Crystal record: Co4V4Ge7 (I4/mmm)

The starting structure is that of Co4Nb4Si7 (I4/mmm), with Nb replaced by V, and Si replaced by Ge.

VASP relaxed the atoms and the lattice in PBE, with PBE PAW potentials (V_pv, Co, Ge_d), a 520 eV cutoff, Gaussian smearing of 0.1 eV and 6×6×6 k-points along the computed cell's own vectors. The spins are collinear and spin–orbit coupling is left out, so no moment has an orbital part. An atom's moment is the part within a sphere round it, so the atoms' moments needn't add up to the cell's.

Computing times, on virtual CPUs of a shared server
Method | k-points | Work | Runs | Total CPU time
PBE (VASP) | 6×6×6 | 1 cell of 30 atoms, relaxed | 2 | 14 h
A total includes any relaxation, mostly from another method's geometry, and further runs for band edges, spin states, other properties or references, whose cells and meshes can differ.

The PBE formation energy is against the pure elements, each relaxed by the same method, and has no fitted corrections. In a test on known compounds, such values lay typically 0.05 eV per atom from measured enthalpies, and over 0.18 in one case of ten. It doesn't show whether the crystal is stable against other compounds.

Net spin moment of the 30-atom cell: PBE gives 0.00 μB
Formation energy: PBE gives −0.234 eV/atom
Volume: PBE gives 13.39 Å³ per atom

In PBE the state given has no atom with a moment of 0.1 μB or more, and no gap or one of under 0.1 eV. Its spins started with sizes of 2.5 μB on V and 2.5 μB on Co. The crystal was relaxed from a start with parallel spins. No antiparallel start was tried, and one might keep its moments. The relaxation kept the symmetry of the atoms and their starting spins. Any distortions of under 0.02 Å were then averaged out.

The crystal is tetragonal (I4/mmm). Its 30-atom cell in POSCAR format:
Co4V4Ge7
1.0
-6.3227 6.3227 2.5125
6.3227 -6.3227 2.5125
6.3227 6.3227 -2.5125
V Co Ge
8 8 14
Direct
0.3138 0.5 0.8138
0.6862 0.5 0.1862
0.5 0.6862 0.1862
0.5 0.3138 0.8138
0.1318 0.1318 0.2636
0.8682 0.8682 0.7364
0.1318 0.8682 0
0.8682 0.1318 0
0.4021 0.9021 0.8042
0.0979 0.5979 0.1958
0.9021 0.0979 0.5
0.5979 0.4021 0.5
0.5979 0.0979 0.1958
0.9021 0.4021 0.8042
0.0979 0.9021 0.5
0.4021 0.5979 0.5
0.3024 0.3024 0.6048
0.6976 0.6976 0.3952
0.3024 0.6976 0
0.6976 0.3024 0
0.0995 0.5 0.5995
0.9005 0.5 0.4005
0.5 0.9005 0.4005
0.5 0.0995 0.5995
0.2483 0.2483 0
0.7517 0.7517 0
0.2797 0 0.2797
0.7203 0 0.7203
0 0.7203 0.7203
0 0.2797 0.2797

Spin moments in μB, in the same order of atoms:
PBE: 0.00 0.00 0.00 0.00 0.00 0.00 0.00 0.00 0.00 0.00 0.00 0.00 0.00 0.00 0.00 0.00 0.00 0.00 0.00 0.00 0.00 0.00 0.00 0.00 0.00 0.00 0.00 0.00 0.00 0.00